Relaxed structures: Y2Co3ZnGe4

In Y2Co3ZnGe4, one Y atom in 6 was replaced by Sc or Lu. All runs used one cell of 30 atoms, in which the atoms and the lattice relaxed.

Y2Co3ZnGe4 (C222), spin-polarized, relaxed in r2SCAN:
{"group": "C222", "cell": {"a": 5.74, "b": 5.741, "c": 9.872}, "sites": [["Co", "2a", 0, 0, 0], ["Co", "4k", 0.25, 0.25, 0.382], ["Ge", "2c", 0, 0.5, 0.5], ["Ge", "2d", 0, 0, 0.5], ["Ge", "4k", 0.25, 0.25, 0.1499], ["Y", "4k", 0.25, 0.25, 0.7401], ["Zn", "2b", 0, 0.5, 0]]}

Y2Co3ZnGe4 (C222), spin-polarized, relaxed in PBEsol:
{"group": "C222", "cell": {"a": 5.676, "b": 5.683, "c": 9.786}, "sites": [["Co", "2a", 0, 0, 0], ["Co", "4k", 0.25, 0.25, 0.6211], ["Ge", "2c", 0, 0.5, 0.5], ["Ge", "2d", 0, 0, 0.5], ["Ge", "4k", 0.25, 0.25, 0.8542], ["Y", "4k", 0.25, 0.25, 0.2593], ["Zn", "2b", 0, 0.5, 0]]}

Sc substituting for Y in Y2Co3ZnGe4 (C222), 1 in 6, spin-polarized, relaxed in r2SCAN:
30
Lattice="4.0392 -4.0412 0 4.0361 8.0792 0 0 0 9.8708" pbc="T T T"
Co 4.038 -0.001 0.003
Zn 2.019 2.02 0.011
Zn 6.071 2.027 0.01
Co 4.052 4.046 0.015
Co 8.06 4.031 0.015
Zn 6.042 6.05 0.01
Ge 1.99 -0.023 1.485
Ge 6.056 4.039 1.494
Ge 2.047 4.062 1.485
Y 4.038 -2.018 2.561
Y 4.039 2.016 2.561
Sc 4.037 6.059 2.619
Co 2.003 -0.014 3.76
Co 6.056 4.039 3.752
Co 2.034 4.053 3.76
Ge 4.038 -0.001 4.922
Ge 2.019 2.02 4.923
Ge 6.075 2.026 4.916
Ge 4.045 4.056 4.92
Ge 6.037 6.051 4.916
Ge 4.029 8.062 4.92
Co 4.028 -2.028 6.095
Co 4.048 2.026 6.095
Co 4.037 6.059 6.114
Y 2.019 0.002 7.3
Y 2.018 4.037 7.3
Y 6.056 4.039 7.307
Ge 4.039 -2.024 8.393
Ge 4.038 2.022 8.393
Ge 4.037 6.059 8.395

Sc substituting for Y in Y2Co3ZnGe4 (C222), 1 in 6, spin-polarized, relaxed in PBEsol:
30
Lattice="4.0007 -4.0022 0 3.988 7.9918 0 0 0 9.7903" pbc="T T T"
Co 3.996 -0.004 0.008
Zn 1.996 1.997 0.008
Zn 6.012 2.007 0.009
Co 4.014 4.016 0.015
Co 7.967 3.967 0.015
Zn 5.969 5.977 0.009
Ge 1.965 -0.022 1.429
Ge 2.027 4.016 1.429
Ge 5.99 3.992 1.451
Y 3.999 -1.997 2.533
Y 3.994 1.989 2.533
Sc 3.99 5.993 2.584
Co 1.984 -0.015 3.696
Co 2.008 4.009 3.696
Co 5.99 3.992 3.7
Ge 3.996 -0.004 4.883
Ge 1.996 1.997 4.883
Ge 6.003 1.995 4.879
Ge 3.995 4.004 4.881
Ge 5.978 5.988 4.879
Ge 3.985 7.982 4.881
Co 3.993 -2.007 6.081
Co 4 1.999 6.081
Co 3.99 5.993 6.083
Y 5.99 3.992 7.244
Y 2.002 0.001 7.25
Y 5.991 -0.01 7.25
Ge 3.995 -2.011 8.37
Ge 3.998 2.003 8.37
Ge 3.99 5.993 8.353

Lu substituting for Y in Y2Co3ZnGe4 (C222), 1 in 6, spin-polarized, relaxed in r2SCAN:
30
Lattice="4.0477 -4.0464 0 4.0481 8.0932 0 0 0 9.8785" pbc="T T T"
Co 4.048 0 0.002
Zn 2.024 2.023 0.004
Zn 6.077 2.029 0.004
Co 8.089 4.036 0.011
Co 4.055 4.057 0.011
Zn 6.067 6.064 0.004
Ge 2.011 -0.011 1.483
Ge 6.072 4.047 1.489
Ge 2.037 4.057 1.483
Y 4.048 -2.022 2.567
Y 4.047 2.022 2.567
Lu 4.048 6.07 2.579
Co 2.013 -0.011 3.766
Co 6.072 4.047 3.763
Co 2.035 4.058 3.766
Ge 4.048 0 4.931
Ge 2.024 2.023 4.931
Ge 6.079 2.028 4.934
Ge 4.052 4.055 4.934
Ge 6.064 6.065 4.934
Ge 4.044 8.085 4.934
Co 4.046 -2.026 6.103
Co 4.05 2.026 6.103
Co 4.048 6.07 6.115
Y 2.025 0.001 7.308
Y 6.07 -0.001 7.308
Y 6.072 4.047 7.311
Ge 4.048 -2.027 8.398
Ge 4.048 2.027 8.398
Ge 4.048 6.07 8.399

Lu substituting for Y in Y2Co3ZnGe4 (C222), 1 in 6, spin-polarized, relaxed in PBEsol:
30
Lattice="4.0087 -4.008 0 3.9996 8.0069 0 0 0 9.7968" pbc="T T T"
Co 4.006 -0.003 0.004
Zn 2.001 2.001 0.003
Zn 6.013 2.005 0.002
Co 4.014 4.018 0.011
Co 7.997 3.983 0.011
Zn 5.998 5.996 0.002
Ge 1.99 -0.01 1.428
Ge 2.013 4.012 1.428
Ge 6.005 4 1.44
Y 4.008 -2.003 2.539
Y 4.003 1.997 2.539
Lu 4.001 6.004 2.55
Co 1.993 -0.012 3.703
Co 2.01 4.014 3.703
Co 6.005 4 3.706
Ge 4.006 -0.003 4.89
Ge 2.001 2.001 4.89
Ge 6.011 2 4.895
Ge 4.005 4.007 4.895
Ge 6 6.001 4.895
Ge 3.998 8.002 4.895
Co 4.007 -2.006 6.085
Co 4.004 2 6.085
Co 4.001 6.004 6.091
Y 2.006 0 7.256
Y 6.006 -0.006 7.256
Y 6.005 4 7.253
Ge 4.007 -2.011 8.371
Ge 4.005 2.005 8.371
Ge 4.001 6.004 8.365
